Relaxed structures: MgTe

Shear strain was applied to MgTe between [11-20] and [1-100]. The strain is the decrease of the right angle between them, in hundredths of a radian. Only the atoms relaxed in the strained cells.

MgTe (P63mc), relaxed in r2SCAN+D3(BJ)-ATM (our DFT code):
{"group": "P6_3mc", "cell": {"a": 4.554, "c": 7.421}, "sites": [["Mg", "2b", "1/3", "2/3", 0.997], ["Te", "2b", "1/3", "2/3", 0.373]]}

MgTe (P63mc), +1.5% shear strain between [11-20] and [1-100], relaxed in r2SCAN (our DFT code):
{"group": "P2_1", "cell": {"a": 4.547, "b": 7.456, "c": 4.577, "beta": 119.35}, "sites": [["Mg", "2a", 0.3334, 0.0031, 0.6662], ["Te", "2a", 0.3332, 0.6269, 0.6706]]}

MgTe (P63mc), +1.5% shear strain between [11-20] and [1-100], relaxed in PBEsol (our DFT code):
{"group": "P2_1", "cell": {"a": 4.532, "b": 7.411, "c": 4.561, "beta": 119.35}, "sites": [["Mg", "2a", 0.3334, 0.0034, 0.666], ["Te", "2a", 0.3332, 0.6266, 0.6709]]}

MgTe (P63mc), +3% shear strain between [11-20] and [1-100], relaxed in r2SCAN (our DFT code):
{"group": "P2_1", "cell": {"a": 4.517, "b": 7.456, "c": 4.577, "beta": 118.71}, "sites": [["Mg", "2a", 0.3335, 0.0031, 0.6659], ["Te", "2a", 0.3329, 0.6269, 0.6743]]}

MgTe (P63mc), +3% shear strain between [11-20] and [1-100], relaxed in PBEsol (our DFT code):
{"group": "P2_1", "cell": {"a": 4.502, "b": 7.411, "c": 4.562, "beta": 118.71}, "sites": [["Mg", "2a", 0.3336, 0.0034, 0.6654], ["Te", "2a", 0.3328, 0.6266, 0.675]]}

MgTe (P63mc), +4.5% shear strain between [11-20] and [1-100], relaxed in r2SCAN (our DFT code):
{"group": "P2_1", "cell": {"a": 4.488, "b": 7.456, "c": 4.578, "beta": 118.05}, "sites": [["Mg", "2a", 0.3337, 0.0031, 0.6656], ["Te", "2a", 0.3323, 0.6269, 0.6779]]}

MgTe (P63mc), +4.5% shear strain between [11-20] and [1-100], relaxed in PBEsol (our DFT code):
{"group": "P2_1", "cell": {"a": 4.473, "b": 7.411, "c": 4.562, "beta": 118.05}, "sites": [["Mg", "2a", 0.334, 0.0034, 0.6647], ["Te", "2a", 0.3321, 0.6266, 0.6791]]}

MgTe (P63mc), +4.5% shear strain between [11-20] and [1-100], relaxed in AM05 (VASP):
{"group": "P2_1", "cell": {"a": 4.492, "b": 7.442, "c": 4.583, "beta": 118.05}, "sites": [["Mg", "2a", 0.3339, 0.0034, 0.6651], ["Te", "2a", 0.3322, 0.6266, 0.6784]]}

MgTe (P63mc), +4.5% shear strain between [11-20] and [1-100], relaxed in r2SCAN+D3(BJ)-ATM (our DFT code):
{"group": "P2_1", "cell": {"a": 4.465, "b": 7.421, "c": 4.555, "beta": 118.05}, "sites": [["Mg", "2a", 0.3339, 0.003, 0.6654], ["Te", "2a", 0.3322, 0.627, 0.6784]]}
